Relaxed structures: BaSrIrO4

Shear strain was applied to BaSrIrO4 between [100] and [001]. The strain is the decrease of the right angle between them, in hundredths of a radian. Only the atoms relaxed in the strained cells.

BaSrIrO4 (I4mm), +1.5% shear strain between [100] and [001], relaxed in PBEsol (Quantum ESPRESSO):
{"group": "Cm", "cell": {"a": 13.452, "b": 3.941, "c": 3.941, "beta": 106.17}, "sites": [["Ba", "2a", 0.3504, 0, 0.3524], ["Ir", "2a", 0.4974, 0.5, 0.9974], ["O", "2a", 0.0091, 0.5, 0.0096], ["O", "2a", 0.0092, 0, 0.5088], ["O", "2a", 0.1553, 0, 0.1506], ["O", "2a", 0.3368, 0.5, 0.8398], ["Sr", "2a", 0.1418, 0.5, 0.6412]]}

BaSrIrO4 (I4mm), +3% shear strain between [100] and [001], relaxed in PBEsol (Quantum ESPRESSO):
{"group": "Cm", "cell": {"a": 13.397, "b": 3.941, "c": 3.942, "beta": 105.38}, "sites": [["Ba", "2a", 0.3504, 0, 0.3545], ["Ir", "2a", 0.4974, 0.5, 0.9974], ["O", "2a", 0.009, 0.5, 0.0101], ["O", "2a", 0.0092, 0, 0.5086], ["O", "2a", 0.1553, 0, 0.146], ["O", "2a", 0.3368, 0.5, 0.8429], ["Sr", "2a", 0.1419, 0.5, 0.6406]]}

BaSrIrO4 (I4mm), +4.5% shear strain between [100] and [001], relaxed in PBEsol (Quantum ESPRESSO):
{"group": "Cm", "cell": {"a": 13.341, "b": 3.941, "c": 3.942, "beta": 104.59}, "sites": [["Ba", "2a", 0.3503, 0, 0.3565], ["Ir", "2a", 0.4974, 0.5, 0.9974], ["O", "2a", 0.0089, 0.5, 0.0104], ["O", "2a", 0.0093, 0, 0.5084], ["O", "2a", 0.1554, 0, 0.1412], ["O", "2a", 0.3368, 0.5, 0.846], ["Sr", "2a", 0.1419, 0.5, 0.6401]]}
